Relaxed structures from a DFT study of Ca on Ga's site in Ga2O3 (C2/m); octahedral Ga site

They can include metastable forms, forms that only their symmetry keeps from distorting, and reference structures, such as a clean host or a free molecule. Many lattices were held, and may come from another functional.

A supercell with the defect (1 Ca, 35 Ga and 54 O atoms, charge -1), relaxed in r2SCAN:
90
Lattice="0 9.1397 0 7.5287 4.5699 -5.651 -10.8849 0 -5.6579" pbc="T T T"
O -3.668 6.107 -9.915
O -3.655 9.139 -9.91
O -3.668 12.171 -9.915
Ga -2.685 4.569 -9.669
Ga -2.645 7.617 -9.635
Ga -2.645 10.661 -9.636
O -5.923 4.57 -9.086
O -5.927 7.613 -9.096
O 0.254 9.14 -9.112
O -5.925 10.668 -9.096
O 0.08 6.336 -8.979
O 0.084 11.944 -8.979
O -2.17 4.569 -7.891
O -2.24 7.637 -7.849
O -2.24 10.641 -7.85
Ga -5.45 4.57 -7.306
Ga 0.706 6.135 -7.302
Ga -5.455 7.591 -7.319
Ga 0.707 9.14 -7.342
Ga -5.455 10.69 -7.319
Ga 0.708 12.145 -7.302
O 1.693 4.571 -7.105
O -4.432 3.06 -7.034
O -4.432 6.081 -7.035
O 1.728 7.639 -6.982
O -4.504 9.14 -6.987
O 1.728 10.641 -6.982
Ga -8.698 1.527 -6.709
Ga -2.521 3.049 -6.724
Ga -8.71 4.569 -6.696
Ga 3.606 4.569 -6.701
Ga -2.521 6.089 -6.724
Ga -8.698 7.61 -6.709
Ga 3.621 7.63 -6.675
Ga -2.571 9.139 -6.683
Ga 3.621 10.648 -6.674
O -6.82 1.694 -6.089
O -6.819 7.445 -6.089
O -0.632 3.052 -6.003
O -6.789 4.569 -6.011
O 5.499 4.569 -5.988
O -0.631 6.085 -6.002
O 5.496 7.623 -5.984
O -0.633 9.139 -6.03
O 5.496 10.656 -5.984
O -9.017 9.14 -5.421
O -8.886 3.073 -5.32
O -2.701 4.569 -5.313
O -8.885 6.066 -5.32
O 3.427 6.081 -5.285
O -2.661 7.591 -5.317
O 3.45 9.14 -5.278
O -2.662 10.686 -5.316
O 3.427 12.198 -5.285
Ga -6.948 3.062 -4.619
Ga -0.825 4.569 -4.618
Ga -6.946 6.078 -4.619
Ga 5.317 6.092 -4.592
Ga -0.797 7.617 -4.626
Ga 5.337 9.14 -4.58
Ga -0.797 10.661 -4.625
Ga 5.318 12.188 -4.592
Ca -6.92 9.14 -4.532
O -5.002 3.027 -4.253
O 1.086 4.569 -4.323
O -5.001 6.109 -4.254
O 1.1 7.62 -4.278
O 1.1 10.657 -4.278
O -4.785 9.137 -4.188
Ga 2.079 3.053 -3.991
Ga -4.032 4.568 -3.984
Ga 2.079 6.085 -3.991
Ga 2.104 9.139 -3.983
Ga -3.924 1.552 -3.944
Ga -3.924 7.584 -3.944
O -1.189 3.046 -3.459
O -1.19 6.094 -3.459
O -1.182 9.14 -3.461
O -3.498 1.548 -2.156
O 2.507 3.064 -2.221
O -3.535 4.569 -2.205
O 2.507 6.072 -2.221
O -3.498 7.589 -2.155
O 2.583 9.138 -2.219
Ga -0.731 3.048 -1.678
Ga -0.731 6.091 -1.678
Ga -0.711 9.139 -1.673
O 0.268 1.534 -1.421
O 0.257 4.57 -1.395
O 0.268 7.605 -1.421

A supercell with the defect (1 Ca, 63 Ga and 96 O atoms, charge -1), relaxed in r2SCAN:
160
Lattice="0 -12.1863 0 10.8849 0 5.6579 -2.7817 -6.0931 11.3065" pbc="T T T"
O -0.31 -10.644 1.395
O -0.294 -7.613 1.392
O -0.294 -4.573 1.392
O -0.311 -1.542 1.395
Ga 0.668 -12.187 1.643
Ga 0.717 -9.137 1.674
Ga 0.709 -6.093 1.668
Ga 0.717 -3.05 1.674
O 3.592 -7.574 2.204
O 3.592 -4.613 2.204
O 3.437 -10.404 2.339
O 3.437 -1.783 2.339
O 1.171 -12.186 3.428
O 1.17 -6.093 3.448
O 1.122 -9.125 3.464
O 1.122 -3.061 3.463
Ga 4.049 -10.616 4.022
Ga 4.054 -7.614 3.976
Ga 4.054 -4.573 3.976
Ga 4.049 -1.571 4.022
O 5.03 -12.186 4.213
O 5.072 -9.111 4.335
O 5.054 -6.093 4.287
O 5.072 -3.075 4.335
Ga 0.825 -13.708 4.597
Ga 6.956 -12.186 4.602
Ga 0.825 -10.664 4.597
Ga 6.97 -9.122 4.632
Ga 0.814 -7.611 4.612
Ga 6.959 -6.093 4.618
Ga 0.814 -4.575 4.612
Ga 6.97 -3.064 4.632
O 2.705 -13.71 5.326
O 8.855 -12.186 5.312
O 2.705 -10.663 5.326
O 8.853 -9.126 5.318
O 2.713 -7.619 5.289
O 8.846 -6.093 5.31
O 2.713 -4.567 5.289
O 8.853 -3.06 5.318
O 0.648 -12.186 6.008
O 6.786 -10.672 6.022
O 0.648 -9.138 6.017
O 6.796 -7.61 6.026
O 0.656 -6.093 6.008
O 6.796 -4.576 6.026
O 0.648 -3.048 6.017
O 6.786 -1.514 6.022
Ga 2.533 -12.187 6.716
Ga 8.676 -10.661 6.707
Ga 2.535 -9.143 6.708
Ga 8.689 -7.614 6.714
Ga 2.55 -6.093 6.694
Ga 8.689 -4.572 6.714
Ga 2.535 -3.044 6.707
Ga 8.676 -1.525 6.707
O -1.693 -13.703 7.015
O 4.454 -12.186 7.02
O -1.693 -10.67 7.015
O 4.451 -9.144 7.046
O -1.68 -7.612 7.019
O 4.457 -6.093 7.029
O -1.68 -4.575 7.018
O 4.451 -3.043 7.046
Ga -0.699 -15.227 7.312
Ga 5.45 -13.707 7.328
Ga -0.691 -12.186 7.318
Ga 5.45 -10.665 7.328
Ga -0.699 -9.146 7.312
Ga 5.448 -7.618 7.322
Ga -0.677 -6.093 7.323
Ga 5.448 -4.568 7.322
O 2.18 -13.709 7.876
O 8.324 -12.187 7.869
O 2.18 -10.664 7.876
O 8.311 -9.138 7.87
O 2.199 -7.616 7.852
O 8.321 -6.093 7.869
O 2.199 -4.571 7.852
O 8.311 -3.049 7.87
O -0.263 -15.214 9.084
O 5.933 -13.704 9.099
O -0.235 -12.186 9.095
O 5.933 -10.669 9.099
O -0.263 -9.159 9.083
O 5.917 -7.608 9.096
O -0.189 -6.093 9.085
O 5.917 -4.578 9.096
Ga 8.794 -12.186 9.643
Ga 8.811 -9.143 9.637
Ga 2.645 -7.638 9.64
Ga 8.788 -6.093 9.642
Ga 2.645 -4.548 9.64
Ga 8.811 -3.043 9.637
Ga 2.658 -13.711 9.651
Ga 2.658 -10.661 9.651
O 3.673 -15.223 9.921
O 9.795 -13.703 9.937
O 3.661 -12.186 9.919
O 9.796 -10.67 9.937
O 3.674 -9.149 9.921
O 9.785 -7.61 9.941
O 3.622 -6.093 9.945
O 9.785 -4.576 9.941
Ga -0.587 -16.751 10.257
Ga 5.579 -15.231 10.253
Ga -0.594 -13.708 10.261
Ga 5.565 -12.186 10.264
Ga -0.594 -10.665 10.26
Ga 5.579 -9.141 10.253
Ga -0.587 -7.622 10.255
Ga 5.546 -6.093 10.267
O 1.29 -16.583 10.88
O 7.474 -15.22 10.943
O 7.456 -12.186 10.948
O 7.474 -9.152 10.942
O 1.29 -7.79 10.879
O 7.456 -6.093 10.948
O 1.319 -13.682 10.95
O 1.319 -10.691 10.95
O -0.914 -6.093 11.546
O -0.771 -15.193 11.648
O -0.771 -9.179 11.647
O 5.439 -7.647 11.64
O 5.439 -4.54 11.64
O 5.402 -13.706 11.659
O -0.755 -12.186 11.652
O 5.402 -10.667 11.659
Ga 7.287 -13.708 12.345
Ga 1.164 -12.186 12.334
Ga 7.287 -10.665 12.345
Ga 7.306 -7.616 12.342
Ga 7.306 -4.57 12.342
Ga 1.152 -15.202 12.356
Ga 1.152 -9.171 12.356
Ca 1.173 -6.093 12.45
O 3.093 -15.242 12.709
O 3.087 -12.187 12.68
O 3.093 -9.131 12.709
O 3.315 -6.094 12.755
Ga 4.168 -16.725 13.012
Ga 4.074 -13.709 12.983
Ga 4.074 -10.664 12.983
Ga 4.169 -7.65 13.012
O 6.919 -15.231 13.502
O 6.919 -12.186 13.506
O 6.919 -9.142 13.502
O 6.921 -6.093 13.506
O 4.586 -16.727 14.803
O 4.553 -13.701 14.762
O 4.553 -10.671 14.762
O 4.587 -7.645 14.803
Ga 7.384 -15.226 15.285
Ga 7.379 -12.186 15.286
Ga 7.383 -9.146 15.285
Ga 7.399 -6.093 15.291
O 8.379 -16.743 15.543
O 8.379 -7.63 15.543
O 8.374 -13.702 15.574
O 8.374 -10.67 15.574

A supercell with the defect (1 Ca, 35 Ga and 54 O atoms, charge -1), relaxed in HSE06:
90
Lattice="0 9.1259 0 7.529 4.563 -5.6313 -10.8985 0 -5.6559" pbc="T T T"
O -3.679 6.098 -9.903
O -3.668 9.125 -9.897
O -3.679 12.154 -9.903
Ga -2.705 4.563 -9.656
Ga -2.667 7.607 -9.623
Ga -2.667 10.644 -9.623
O -5.916 4.563 -9.067
O -5.919 7.601 -9.079
O 0.273 9.126 -9.086
O -5.918 10.651 -9.079
O 0.104 6.323 -8.957
O 0.107 11.93 -8.957
O -2.196 4.563 -7.882
O -2.263 7.625 -7.841
O -2.263 10.627 -7.842
Ga -5.451 4.563 -7.29
Ga 0.71 6.126 -7.281
Ga -5.458 7.578 -7.306
Ga 0.714 9.127 -7.32
Ga -5.458 10.674 -7.305
Ga 0.711 12.127 -7.281
O 1.686 4.564 -7.077
O -4.442 3.055 -7.021
O -4.442 6.072 -7.022
O 1.724 7.627 -6.96
O -4.516 9.126 -6.974
O 1.724 10.626 -6.959
Ga -8.712 1.526 -6.706
Ga -2.528 3.045 -6.716
Ga -8.722 4.563 -6.69
Ga 3.602 4.563 -6.685
Ga -2.528 6.081 -6.715
Ga -8.712 7.599 -6.706
Ga 3.618 7.618 -6.662
Ga -2.576 9.126 -6.677
Ga 3.619 10.633 -6.662
O -6.831 1.695 -6.093
O -6.831 7.431 -6.093
O -0.638 3.048 -5.999
O -6.799 4.563 -6.011
O 5.496 4.563 -5.98
O -0.637 6.077 -5.999
O 5.492 7.612 -5.977
O -0.637 9.126 -6.027
O 5.492 10.64 -5.977
O -9.027 9.126 -5.412
O -8.896 3.069 -5.307
O -2.702 4.563 -5.297
O -8.896 6.057 -5.307
O 3.428 6.071 -5.26
O -2.663 7.582 -5.3
O 3.449 9.126 -5.255
O -2.663 10.668 -5.3
O 3.428 12.181 -5.26
Ga -6.953 3.057 -4.611
Ga -0.827 4.563 -4.607
Ga -6.952 6.069 -4.611
Ga 5.318 6.083 -4.574
Ga -0.8 7.606 -4.614
Ga 5.336 9.126 -4.564
Ga -0.8 10.646 -4.614
Ga 5.318 12.17 -4.574
Ca -6.928 9.126 -4.54
O -5 3.024 -4.256
O 1.086 4.562 -4.313
O -5 6.099 -4.257
O 1.099 7.608 -4.271
O 1.099 10.642 -4.271
O -4.794 9.124 -4.186
Ga 2.071 3.049 -3.984
Ga -4.041 4.562 -3.985
Ga 2.071 6.076 -3.984
Ga 2.094 9.125 -3.978
Ga -3.939 1.547 -3.945
Ga -3.939 7.576 -3.945
O -1.165 9.126 -3.45
O -1.172 3.042 -3.449
O -1.173 6.084 -3.449
O -3.523 1.545 -2.16
O 2.489 3.061 -2.217
O -3.556 4.562 -2.209
O 2.489 6.064 -2.217
O -3.523 7.579 -2.16
O 2.563 9.125 -2.218
Ga -0.723 3.045 -1.671
Ga -0.723 6.082 -1.672
Ga -0.705 9.126 -1.667
O 0.264 1.532 -1.412
O 0.254 4.564 -1.385
O 0.264 7.595 -1.412

A supercell with the defect (1 Ca, 35 Ga and 54 O atoms, charge -1), relaxed in PBEsol:
90
Lattice="0 9.148 0 7.5225 4.574 -5.6366 -10.8866 0 -5.6577" pbc="T T T"
O -3.673 6.113 -9.902
O -3.66 9.147 -9.898
O -3.672 12.183 -9.902
Ga -2.693 4.574 -9.658
Ga -2.654 7.625 -9.624
Ga -2.654 10.67 -9.624
O -5.934 4.575 -9.076
O -5.939 7.62 -9.087
O 0.244 9.149 -9.096
O -5.937 10.678 -9.087
O 0.068 6.336 -8.969
O 0.073 11.963 -8.969
O -2.166 4.573 -7.883
O -2.237 7.644 -7.841
O -2.237 10.65 -7.842
Ga -5.448 4.575 -7.3
Ga 0.704 6.142 -7.295
Ga -5.456 7.598 -7.313
Ga 0.709 9.149 -7.33
Ga -5.457 10.7 -7.313
Ga 0.706 12.156 -7.294
O 1.687 4.576 -7.098
O -4.436 3.062 -7.028
O -4.436 6.088 -7.028
O 1.723 7.645 -6.972
O -4.508 9.149 -6.983
O 1.724 10.652 -6.972
Ga -8.698 1.529 -6.709
Ga -2.523 3.052 -6.721
Ga -8.709 4.574 -6.697
Ga 3.601 4.573 -6.692
Ga -2.523 6.095 -6.72
Ga -8.698 7.618 -6.708
Ga 3.618 7.635 -6.668
Ga -2.574 9.147 -6.68
Ga 3.618 10.658 -6.667
O -6.82 1.69 -6.082
O -6.819 7.458 -6.081
O -0.634 3.055 -5.995
O -6.788 4.574 -6.006
O 5.496 4.574 -5.974
O -0.633 6.09 -5.994
O 5.493 7.63 -5.971
O -0.634 9.147 -6.021
O 5.493 10.666 -5.971
O -9.015 9.149 -5.42
O -8.885 3.076 -5.319
O -2.704 4.574 -5.31
O -8.885 6.074 -5.319
O 3.423 6.087 -5.276
O -2.664 7.6 -5.312
O 3.445 9.148 -5.269
O -2.665 10.695 -5.312
O 3.423 12.21 -5.276
Ga -6.947 3.064 -4.612
Ga -0.828 4.574 -4.609
Ga -6.946 6.086 -4.612
Ga 5.314 6.098 -4.578
Ga -0.799 7.625 -4.616
Ga 5.332 9.149 -4.566
Ga -0.799 10.671 -4.616
Ga 5.314 12.2 -4.578
Ca -6.925 9.149 -4.529
O 1.085 4.573 -4.317
O 1.099 7.627 -4.27
O 1.099 10.667 -4.27
O -5 3.029 -4.248
O -5 6.114 -4.249
O -4.796 9.145 -4.189
Ga 2.074 3.056 -3.984
Ga -4.034 4.572 -3.981
Ga 2.074 6.091 -3.984
Ga 2.099 9.147 -3.975
Ga -3.93 1.549 -3.942
Ga -3.93 7.594 -3.942
O -1.197 3.049 -3.455
O -1.198 6.1 -3.455
O -1.19 9.149 -3.455
O -3.49 1.547 -2.158
O 2.514 3.067 -2.217
O -3.525 4.572 -2.206
O 2.515 6.079 -2.217
O -3.49 7.598 -2.157
O 2.591 9.147 -2.214
Ga -0.726 3.052 -1.677
Ga -0.726 6.097 -1.678
Ga -0.707 9.149 -1.672
O 0.269 1.536 -1.42
O 0.258 4.575 -1.395
O 0.269 7.614 -1.42
